Relaxed structures: MgCdZn2Te4

In MgCdZn2Te4, every Zn atom was replaced by Co, Cu or Hg. Each began in the structure of MgCdZn2Te4, and the atoms and the lattice relaxed within its symmetry.

MgCdCo2Te4 (I-4m2), spin-polarized, unstable to distortion according to a learned potential, relaxed in PBEsol (VASP):
{"group": "I-4m2", "cell": {"a": 5.581, "c": 11.247}, "sites": [["Cd", "2c", 0, 0.5, 0.25], ["Co", "2b", 0, 0, 0.5], ["Co", "2d", 0, 0.5, 0.75], ["Mg", "2a", 0, 0, 0], ["Te", "4e", 0, 0, 0.2774], ["Te", "4f", 0, 0.5, 0.5277]]}

MgCdCu2Te4 (I-4m2), unstable to distortion according to a learned potential, relaxed in PBEsol (VASP):
{"group": "I-4m2", "cell": {"a": 5.717, "c": 11.335}, "sites": [["Cd", "2c", 0, 0.5, 0.25], ["Cu", "2b", 0, 0, 0.5], ["Cu", "2d", 0, 0.5, 0.75], ["Mg", "2a", 0, 0, 0], ["Te", "4e", 0, 0, 0.2663], ["Te", "4f", 0, 0.5, 0.5185]]}

MgCdHg2Te4 (I-4m2), unstable to distortion according to a learned potential, relaxed in PBEsol (VASP):
{"group": "I-4m2", "cell": {"a": 5.941, "c": 12.265}, "sites": [["Cd", "2c", 0, 0.5, 0.25], ["Hg", "2b", 0, 0, 0.5], ["Hg", "2d", 0, 0.5, 0.75], ["Mg", "2a", 0, 0, 0], ["Te", "4e", 0, 0, 0.2402], ["Te", "4f", 0, 0.5, 0.0063]]}
